Relaxed structures: Nb6WAl

In Nb6WAl, every W atom was replaced by V, Sb or Re. Each began in the structure of Nb6WAl, and the atoms and the lattice relaxed within its symmetry.

Nb6WAl (Pm-3), relaxed in r2SCAN+D3(BJ)+SOC:
{"group": "Pm-3", "cell": {"a": 5.168}, "sites": [["Al", "1b", 0.5, 0.5, 0.5], ["Nb", "6f", 0, 0.5, 0.2452], ["W", "1a", 0, 0, 0]]}

Nb6VAl (Pm-3), relaxed in r2SCAN+D3(BJ)+SOC:
{"group": "Pm-3", "cell": {"a": 5.14}, "sites": [["Al", "1b", 0.5, 0.5, 0.5], ["Nb", "6f", 0, 0.5, 0.2451], ["V", "1a", 0, 0, 0]]}

Nb6SbAl (Pm-3), relaxed in r2SCAN+D3(BJ)+SOC:
{"group": "Pm-3", "cell": {"a": 5.207}, "sites": [["Al", "1b", 0.5, 0.5, 0.5], ["Nb", "6f", 0, 0.5, 0.2573], ["Sb", "1a", 0, 0, 0]]}

Nb6ReAl (Pm-3), relaxed in PBEsol:
{"group": "Pm-3", "cell": {"a": 5.132}, "sites": [["Al", "1b", 0.5, 0.5, 0.5], ["Nb", "6f", 0, 0.5, 0.2447], ["Re", "1a", 0, 0, 0]]}

Nb6ReAl (Pm-3), relaxed in r2SCAN+D3(BJ)+SOC:
{"group": "Pm-3", "cell": {"a": 5.145}, "sites": [["Al", "1b", 0.5, 0.5, 0.5], ["Nb", "6f", 0, 0.5, 0.2444], ["Re", "1a", 0, 0, 0]]}

Nb6SbAl (Pm-3), held on the lattice of Nb6WAl, relaxed in r2SCAN:
{"group": "Pm-3", "cell": {"a": 5.195}, "sites": [["Al", "1b", 0.5, 0.5, 0.5], ["Nb", "6f", 0, 0.5, 0.2571], ["Sb", "1a", 0, 0, 0]]}

Nb6SbAl (Pm-3), held on the lattice of Nb6WAl, relaxed in PBEsol:
{"group": "Pm-3", "cell": {"a": 5.154}, "sites": [["Al", "1b", 0.5, 0.5, 0.5], ["Nb", "6f", 0, 0.5, 0.2552], ["Sb", "1a", 0, 0, 0]]}

Nb6SbAl (Pm-3), held on the lattice of Nb6WAl, relaxed in r2SCAN+D3(BJ)+SOC:
{"group": "Pm-3", "cell": {"a": 5.168}, "sites": [["Al", "1b", 0.5, 0.5, 0.5], ["Nb", "6f", 0, 0.5, 0.2571], ["Sb", "1a", 0, 0, 0]]}
